Relaxed structures: MgAu6Ag

In MgAu6Ag, one Au atom in 18 (site 2 of 2) was replaced by Li or Cd. All runs used one cell of 24 atoms, in which the atoms and the lattice relaxed.

MgAu6Ag (P-6m2), relaxed in HSE06:
{"group": "P-6m2", "cell": {"a": 5.82, "c": 4.779}, "sites": [["Ag", "1d", "1/3", "2/3", 0.5], ["Au", "3j", 0.0002, 0.5001, 0], ["Au", "3k", 0.3304, 0.1652, 0.5], ["Mg", "1a", 0, 0, 0]]}

Li substituting for Au (site 2 of 2) in MgAu6Ag (P-6m2), 1 in 18, relaxed in r2SCAN:
24
Lattice="-2.8803 -4.9888 -4.7621 -2.9104 5.0157 -4.7719 5.7989 -0.0126 -4.7719" pbc="T T T"
Mg 0.049 -0.01 -9.588
Au 1.478 -2.496 -9.533
Au -2.847 0.013 -9.507
Au -1.426 2.463 -9.507
Au 1.449 2.472 -9.541
Au 1.471 -4.169 -7.157
Ag 2.884 -1.655 -7.153
Au -0.045 -1.564 -7.166
Au -4.341 0.848 -7.179
Li -1.556 0.908 -7.153
Ag -0.029 3.323 -7.164
Au 2.885 3.334 -7.169
Au -1.436 -4.152 -7.137
Ag -2.884 -1.622 -7.142
Au 1.34 0.835 -7.14
Au -2.896 3.35 -7.127
Au -1.408 -2.477 -4.765
Au -2.838 0.018 -4.799
Au 2.909 -0.018 -4.773
Au -1.426 2.474 -4.799
Au 1.435 2.507 -4.772
Mg -2.894 5.006 -4.772
Mg 0.041 -0.023 -4.718
Au -1.445 0.837 -2.377

Li substituting for Au (site 2 of 2) in MgAu6Ag (P-6m2), 1 in 18, relaxed in PBEsol:
24
Lattice="-2.8435 -4.925 -4.7295 -2.8995 4.9637 -4.7361 5.7485 -0.0291 -4.7361" pbc="T T T"
Au -1.437 0.835 -11.839
Au 1.467 -2.472 -9.465
Mg 0.033 -0.007 -9.506
Au 1.425 2.446 -9.47
Au -2.84 0.016 -9.445
Au -1.431 2.45 -9.444
Au -1.409 -4.106 -7.091
Ag 2.874 -1.653 -7.101
Ag -2.844 -1.596 -7.091
Au -0.021 -1.578 -7.111
Au -4.302 0.849 -7.121
Au 1.362 0.817 -7.091
Li -1.54 0.895 -7.101
Au -2.881 3.311 -7.08
Ag -0.034 3.27 -7.11
Au 2.857 3.283 -7.111
Au -2.831 0.024 -4.758
Au -1.428 2.46 -4.757
Au -1.4 -2.448 -4.732
Mg 0.028 -0.015 -4.695
Au 2.88 -0.025 -4.737
Au 1.414 2.474 -4.736
Mg -2.89 4.958 -4.736
Au -1.436 0.836 -2.363

Li substituting for Au (site 2 of 2) in MgAu6Ag (P-6m2), 1 in 18, relaxed in HSE06:
24
Lattice="-2.8894 -5.0046 -4.7715 -2.9179 5.0271 -4.7777 5.8125 -0.0135 -4.7777" pbc="T T T"
Au -1.448 0.843 -11.946
Mg 0.042 -0.012 -9.599
Au 1.451 2.475 -9.554
Au 1.476 -2.507 -9.548
Au -2.865 0.011 -9.528
Au -1.437 2.473 -9.527
Au -1.44 -4.166 -7.152
Ag 2.897 -1.667 -7.163
Ag -2.889 -1.631 -7.152
Au -0.034 -1.586 -7.176
Au -4.354 0.847 -7.189
Au 1.362 0.831 -7.151
Li -1.563 0.909 -7.163
Ag -0.027 3.326 -7.175
Au 2.893 3.339 -7.175
Au -2.905 3.356 -7.138
Au -1.412 -2.485 -4.773
Au -2.855 0.017 -4.8
Au 2.915 -0.015 -4.779
Au -1.437 2.484 -4.799
Au 1.436 2.513 -4.778
Mg -2.905 5.019 -4.778
Mg 0.036 -0.022 -4.728
Au -1.448 0.841 -2.381

Cd substituting for Au (site 2 of 2) in MgAu6Ag (P-6m2), 1 in 18, relaxed in r2SCAN:
24
Lattice="-2.8989 -5.021 -4.7825 -2.9046 5.0392 -4.7981 5.8164 0.0041 -4.7981" pbc="T T T"
Au 1.421 0.841 -12.013
Mg 0.061 -0.024 -9.679
Au 1.471 -2.502 -9.577
Au -2.875 0.008 -9.583
Au -1.421 2.504 -9.595
Au 1.457 2.501 -9.596
Au -1.445 -4.16 -7.161
Au 1.466 -4.181 -7.201
Ag -2.918 -1.669 -7.174
Ag 2.903 -1.661 -7.189
Au -0.018 -1.602 -7.189
Au 1.391 0.838 -7.189
Au 4.367 0.844 -7.178
Cd -1.502 0.882 -7.189
Ag -0.001 3.384 -7.204
Au 2.893 3.354 -7.217
Au -1.425 -2.49 -4.783
Au -2.866 0.001 -4.783
Au 2.915 0 -4.802
Au -1.431 2.508 -4.795
Au 1.453 2.524 -4.798
Mg -2.901 5.037 -4.798
Mg 0.064 -0.019 -4.699
Au -0.005 -1.629 -2.365

Cd substituting for Au (site 2 of 2) in MgAu6Ag (P-6m2), 1 in 18, relaxed in PBEsol:
24
Lattice="-2.87 -4.971 -4.7413 -2.8819 4.9884 -4.7522 5.761 -0.0016 -4.7522" pbc="T T T"
Au 1.414 0.833 -11.895
Mg 0.049 -0.021 -9.577
Au 1.456 -2.481 -9.491
Au -2.86 0.005 -9.498
Au -1.417 2.484 -9.505
Au 1.438 2.479 -9.504
Au -1.429 -4.124 -7.103
Au 1.447 -4.142 -7.132
Ag -2.886 -1.652 -7.111
Ag 2.879 -1.652 -7.123
Au -0.008 -1.61 -7.124
Au 1.4 0.827 -7.122
Au 4.32 0.833 -7.114
Cd -1.477 0.863 -7.123
Ag -0.003 3.341 -7.135
Au 2.867 3.315 -7.143
Au 2.886 -0.004 -4.754
Au 1.434 2.497 -4.752
Au -1.419 -2.469 -4.742
Au -2.851 0.001 -4.74
Mg 0.052 -0.016 -4.668
Au -1.425 2.49 -4.748
Au -0.005 -1.626 -2.35
Mg 0 0 0

Cd substituting for Au (site 2 of 2) in MgAu6Ag (P-6m2), 1 in 18, relaxed in HSE06:
24
Lattice="-2.9084 -5.0375 -4.7927 -2.9096 5.0472 -4.8021 5.8258 0.0038 -4.8021" pbc="T T T"
Au 1.422 0.839 -12.024
Mg 0.056 -0.029 -9.69
Au 1.468 -2.516 -9.592
Au -2.89 0.003 -9.599
Au -1.431 2.509 -9.608
Au 1.459 2.504 -9.606
Au -1.452 -4.176 -7.176
Au 1.46 -4.194 -7.208
Ag -2.925 -1.679 -7.186
Ag 2.907 -1.669 -7.198
Au -0.013 -1.623 -7.2
Au 1.407 0.836 -7.197
Au 4.37 0.846 -7.189
Cd -1.503 0.877 -7.198
Ag -0.001 3.386 -7.211
Au 2.899 3.359 -7.221
Au -1.432 -2.502 -4.791
Au -2.881 -0.002 -4.789
Au 2.921 0.001 -4.805
Au -1.44 2.515 -4.798
Au 1.457 2.526 -4.802
Mg -2.908 5.046 -4.802
Mg 0.061 -0.02 -4.707
Au -0.008 -1.637 -2.372
